Relaxed structures: AgCd

Films of AgCd with (110) faces were cut to different thicknesses. Each has the bulk's composition, and bare surfaces. The in-plane lattice was held at the bulk's, and all atoms relaxed.

AgCd (Pm-3m), relaxed in LDA (CP2K):
{"group": "Pm-3m", "cell": {"a": 3.287}, "sites": [["Ag", "1a", 0, 0, 0], ["Cd", "1b", 0.5, 0.5, 0.5]]}

The (110) surface of AgCd (Pm-3m), 7.0 Å film, relaxed in r2SCAN (VASP):
6
Lattice="4.7369 0 0 0 3.3495 0 0 0 17.6869" pbc="T T F"
Cd 0 1.675 6.31
Ag 2.368 0 6.487
Ag 0 0 8.843
Cd 2.368 1.675 8.843
Ag 2.368 0 11.2
Cd 0 1.675 11.377

The (110) surface of AgCd (Pm-3m), 7.0 Å film, relaxed in LDA (CP2K):
6
Lattice="4.6481 0 0 0 3.2867 0 0 0 17.6869" pbc="T T F"
Cd 0 1.643 6.388
Ag 2.324 0 6.553
Ag 0 0 8.843
Cd 2.324 1.643 8.843
Ag 2.324 0 11.133
Cd 0 1.643 11.298

The (110) surface of AgCd (Pm-3m), 9.4 Å film, relaxed in r2SCAN (VASP):
8
Lattice="4.7369 0 0 0 3.3495 0 0 0 20.0304" pbc="T T F"
Cd 0 1.675 6.229
Ag 2.368 0 6.587
Ag 0 0 8.648
Cd 2.368 1.675 8.962
Cd 0 1.675 11.069
Ag 2.368 0 11.383
Ag 0 0 13.443
Cd 2.368 1.675 13.801

The (110) surface of AgCd (Pm-3m), 9.4 Å film, relaxed in LDA (CP2K):
8
Lattice="4.6481 0 0 0 3.2867 0 0 0 20.0304" pbc="T T F"
Cd 0 1.643 6.307
Ag 2.324 0 6.667
Ag 0 0 8.67
Cd 2.324 1.643 8.99
Cd 0 1.643 11.04
Ag 2.324 0 11.361
Ag 0 0 13.363
Cd 2.324 1.643 13.724

The (110) surface of AgCd (Pm-3m), 11.7 Å film, relaxed in r2SCAN (VASP):
10
Lattice="4.7369 0 0 0 3.3495 0 0 0 22.3739" pbc="T T F"
Cd 0 1.675 6.305
Ag 2.368 0 6.465
Ag 0 0 8.811
Cd 2.368 1.675 8.804
Ag 2.368 0 11.187
Cd 0 1.675 11.187
Ag 0 0 13.563
Cd 2.368 1.675 13.57
Ag 2.368 0 15.908
Cd 0 1.675 16.069

The (110) surface of AgCd (Pm-3m), 11.7 Å film, relaxed in LDA (CP2K):
10
Lattice="4.6481 0 0 0 3.2867 0 0 0 22.3739" pbc="T T F"
Cd 0 1.643 6.408
Ag 2.324 0 6.587
Ag 0 0 8.844
Cd 2.324 1.643 8.868
Ag 2.324 0 11.187
Cd 0 1.643 11.187
Ag 0 0 13.53
Cd 2.324 1.643 13.506
Ag 2.324 0 15.787
Cd 0 1.643 15.966

The (110) surface of AgCd (Pm-3m), 14.1 Å film, relaxed in r2SCAN (VASP):
12
Lattice="4.7369 0 0 0 3.3495 0 0 0 24.7173" pbc="T T F"
Cd 0 1.675 6.133
Ag 2.368 0 6.532
Ag 0 0 8.547
Cd 2.368 1.675 8.915
Cd 0 1.675 10.968
Ag 2.368 0 11.374
Ag 0 0 13.343
Cd 2.368 1.675 13.749
Cd 0 1.675 15.802
Ag 2.368 0 16.171
Ag 0 0 18.185
Cd 2.368 1.675 18.584

The (110) surface of AgCd (Pm-3m), 14.1 Å film, relaxed in LDA (CP2K):
12
Lattice="4.6481 0 0 0 3.2867 0 0 0 24.7173" pbc="T T F"
Cd 0 1.643 6.279
Ag 2.324 0 6.663
Ag 0 0 8.639
Cd 2.324 1.643 8.992
Cd 0 1.643 11.004
Ag 2.324 0 11.388
Ag 0 0 13.329
Cd 2.324 1.643 13.714
Cd 0 1.643 15.726
Ag 2.324 0 16.079
Ag 0 0 18.054
Cd 2.324 1.643 18.438
